Relaxed structures: AgSn5

In AgSn5, every Ag atom was replaced by Mg, Cu or Zn. Each began in the structure of AgSn5, and the atoms and the lattice relaxed within its symmetry.

AgSn5 (Cmmm), relaxed in PBEsol (our DFT code):
{"group": "Cmmm", "cell": {"a": 4.916, "b": 14.736, "c": 4.099}, "sites": [["Ag", "2a", 0, 0, 0], ["Sn", "2c", 0, 0.5, 0.5], ["Sn", "4i", 0, 0.3296, 0], ["Sn", "4j", 0, 0.1492, 0.5]]}

AgSn5 (Cmmm), relaxed in BEEF-vdW (VASP) (doubtful: it relaxed to a cell whose proportions differ from the given one's by over 8%):
{"group": "Cmmm", "cell": {"a": 4.942, "b": 14.562, "c": 4.517}, "sites": [["Ag", "2a", 0, 0, 0], ["Sn", "2c", 0, 0.5, 0.5], ["Sn", "4i", 0, 0.3357, 0], ["Sn", "4j", 0, 0.1573, 0.5]]}

AgSn5 (Cmmm), relaxed in AM05 (VASP):
{"group": "Cmmm", "cell": {"a": 4.904, "b": 14.628, "c": 4.128}, "sites": [["Ag", "2a", 0, 0, 0], ["Sn", "2c", 0, 0.5, 0.5], ["Sn", "4i", 0, 0.3309, 0], ["Sn", "4j", 0, 0.151, 0.5]]}

AgSn5 (Cmmm), relaxed in r2SCAN (our DFT code):
{"group": "Cmmm", "cell": {"a": 4.903, "b": 14.904, "c": 4.207}, "sites": [["Ag", "2a", 0, 0, 0], ["Sn", "2c", 0, 0.5, 0.5], ["Sn", "4i", 0, 0.3319, 0], ["Sn", "4j", 0, 0.1497, 0.5]]}

AgSn5 (Cmmm), relaxed in HSE06 (our DFT code) (doubtful: it relaxed to a cell whose proportions differ from the given one's by over 8%):
{"group": "Cmmm", "cell": {"a": 4.813, "b": 14.32, "c": 4.462}, "sites": [["Ag", "2a", 0, 0, 0], ["Sn", "2c", 0, 0.5, 0.5], ["Sn", "4i", 0, 0.3365, 0], ["Sn", "4j", 0, 0.1587, 0.5]]}

AgSn5 (Cmmm), relaxed in LDA (CP2K):
{"group": "Cmmm", "cell": {"a": 4.878, "b": 14.711, "c": 4.053}, "sites": [["Ag", "2a", 0, 0, 0], ["Sn", "2c", 0, 0.5, 0.5], ["Sn", "4i", 0, 0.3289, 0], ["Sn", "4j", 0, 0.1475, 0.5]]}

MgSn5 (Cmmm), relaxed in BEEF-vdW (VASP):
{"group": "Cmmm", "cell": {"a": 4.762, "b": 14.78, "c": 4.684}, "sites": [["Mg", "2a", 0, 0, 0], ["Sn", "2c", 0, 0.5, 0.5], ["Sn", "4i", 0, 0.338, 0], ["Sn", "4j", 0, 0.1628, 0.5]]}

MgSn5 (Cmmm), relaxed in AM05 (VASP):
{"group": "Cmmm", "cell": {"a": 4.638, "b": 14.45, "c": 4.555}, "sites": [["Mg", "2a", 0, 0, 0], ["Sn", "2c", 0, 0.5, 0.5], ["Sn", "4i", 0, 0.3369, 0], ["Sn", "4j", 0, 0.1643, 0.5]]}

MgSn5 (Cmmm), relaxed in r2SCAN (our DFT code):
{"group": "Cmmm", "cell": {"a": 4.695, "b": 14.717, "c": 4.529}, "sites": [["Mg", "2a", 0, 0, 0], ["Sn", "2c", 0, 0.5, 0.5], ["Sn", "4i", 0, 0.3396, 0], ["Sn", "4j", 0, 0.1639, 0.5]]}

MgSn5 (Cmmm), relaxed in HSE06 (our DFT code) (doubtful: it relaxed to a cell whose proportions differ from the given one's by over 8%):
{"group": "Cmmm", "cell": {"a": 4.506, "b": 14.169, "c": 4.896}, "sites": [["Mg", "2a", 0, 0, 0], ["Sn", "2c", 0, 0.5, 0.5], ["Sn", "4i", 0, 0.3371, 0], ["Sn", "4j", 0, 0.1638, 0.5]]}

CuSn5 (Cmmm), unstable to distortion according to a learned potential, relaxed in BEEF-vdW (VASP):
{"group": "Cmmm", "cell": {"a": 5.53, "b": 16.232, "c": 3.444}, "sites": [["Cu", "2a", 0, 0, 0], ["Sn", "2c", 0, 0.5, 0.5], ["Sn", "4i", 0, 0.3156, 0], ["Sn", "4j", 0, 0.1333, 0.5]]}

CuSn5 (Cmmm), unstable to distortion according to a learned potential, relaxed in AM05 (VASP):
{"group": "Cmmm", "cell": {"a": 5.373, "b": 15.817, "c": 3.324}, "sites": [["Cu", "2a", 0, 0, 0], ["Sn", "2c", 0, 0.5, 0.5], ["Sn", "4i", 0, 0.3151, 0], ["Sn", "4j", 0, 0.1337, 0.5]]}

CuSn5 (Cmmm), unstable to distortion according to a learned potential, relaxed in r2SCAN (our DFT code):
{"group": "Cmmm", "cell": {"a": 5.489, "b": 15.99, "c": 3.322}, "sites": [["Cu", "2a", 0, 0, 0], ["Sn", "2c", 0, 0.5, 0.5], ["Sn", "4i", 0, 0.3144, 0], ["Sn", "4j", 0, 0.1327, 0.5]]}

ZnSn5 (Cmmm), unstable to distortion according to a learned potential, relaxed in BEEF-vdW (VASP):
{"group": "Cmmm", "cell": {"a": 5.339, "b": 14.606, "c": 4.163}, "sites": [["Sn", "2c", 0, 0.5, 0.5], ["Sn", "4i", 0, 0.3239, 0], ["Sn", "4j", 0, 0.1463, 0.5], ["Zn", "2a", 0, 0, 0]]}

ZnSn5 (Cmmm), unstable to distortion according to a learned potential, relaxed in AM05 (VASP):
{"group": "Cmmm", "cell": {"a": 5.215, "b": 14.504, "c": 3.894}, "sites": [["Sn", "2c", 0, 0.5, 0.5], ["Sn", "4i", 0, 0.3222, 0], ["Sn", "4j", 0, 0.1451, 0.5], ["Zn", "2a", 0, 0, 0]]}

ZnSn5 (Cmmm), unstable to distortion according to a learned potential, relaxed in r2SCAN (our DFT code) (doubtful: it relaxed to a cell whose proportions differ from the given one's by over 8%):
{"group": "Cmmm", "cell": {"a": 5.451, "b": 13.519, "c": 4.178}, "sites": [["Sn", "2c", 0, 0.5, 0.5], ["Sn", "4i", 0, 0.3211, 0], ["Sn", "4j", 0, 0.1403, 0.5], ["Zn", "2a", 0, 0, 0]]}

ZnSn5 (Cmmm), unstable to distortion according to a learned potential, relaxed in HSE06 (our DFT code):
{"group": "Cmmm", "cell": {"a": 5.237, "b": 14.345, "c": 4.06}, "sites": [["Sn", "2c", 0, 0.5, 0.5], ["Sn", "4i", 0, 0.3227, 0], ["Sn", "4j", 0, 0.1445, 0.5], ["Zn", "2a", 0, 0, 0]]}

ZnSn5 (Cmmm), unstable to distortion according to a learned potential, relaxed in LDA (CP2K) (doubtful: it relaxed to a cell whose proportions differ from the given one's by over 8%):
{"group": "Cmmm", "cell": {"a": 5.313, "b": 13.495, "c": 4.065}, "sites": [["Sn", "2c", 0, 0.5, 0.5], ["Sn", "4i", 0, 0.323, 0], ["Sn", "4j", 0, 0.1426, 0.5], ["Zn", "2a", 0, 0, 0]]}

CuSn5 (Cmmm), held on the lattice of AgSn5, relaxed in PBEsol (our DFT code) (doubtful):
{"group": "Cmmm", "cell": {"a": 4.917, "b": 14.75, "c": 4.093}, "sites": [["Cu", "2a", 0, 0, 0], ["Sn", "2c", 0, 0.5, 0.5], ["Sn", "4i", 0, 0.3248, 0], ["Sn", "4j", 0, 0.1335, 0.5]]}

CuSn5 (Cmmm), held on the lattice of AgSn5, relaxed in BEEF-vdW (VASP) (doubtful: it relaxed to a cell whose proportions differ from the given one's by over 8%):
{"group": "Cmmm", "cell": {"a": 4.944, "b": 14.555, "c": 4.516}, "sites": [["Cu", "2a", 0, 0, 0], ["Sn", "2c", 0, 0.5, 0.5], ["Sn", "4i", 0, 0.3347, 0], ["Sn", "4j", 0, 0.1442, 0.5]]}

CuSn5 (Cmmm), held on the lattice of AgSn5, relaxed in AM05 (VASP):
{"group": "Cmmm", "cell": {"a": 4.898, "b": 14.604, "c": 4.14}, "sites": [["Cu", "2a", 0, 0, 0], ["Sn", "2c", 0, 0.5, 0.5], ["Sn", "4i", 0, 0.3273, 0], ["Sn", "4j", 0, 0.1362, 0.5]]}

CuSn5 (Cmmm), held on the lattice of AgSn5, relaxed in r2SCAN (our DFT code):
{"group": "Cmmm", "cell": {"a": 4.903, "b": 14.914, "c": 4.203}, "sites": [["Cu", "2a", 0, 0, 0], ["Sn", "2c", 0, 0.5, 0.5], ["Sn", "4i", 0, 0.3278, 0], ["Sn", "4j", 0, 0.1315, 0.5]]}

CuSn5 (Cmmm), held on the lattice of AgSn5, relaxed in HSE06 (our DFT code) (doubtful: it relaxed to a cell whose proportions differ from the given one's by over 8%):
{"group": "Cmmm", "cell": {"a": 4.811, "b": 14.33, "c": 4.461}, "sites": [["Cu", "2a", 0, 0, 0], ["Sn", "2c", 0, 0.5, 0.5], ["Sn", "4i", 0, 0.3367, 0], ["Sn", "4j", 0, 0.1506, 0.5]]}
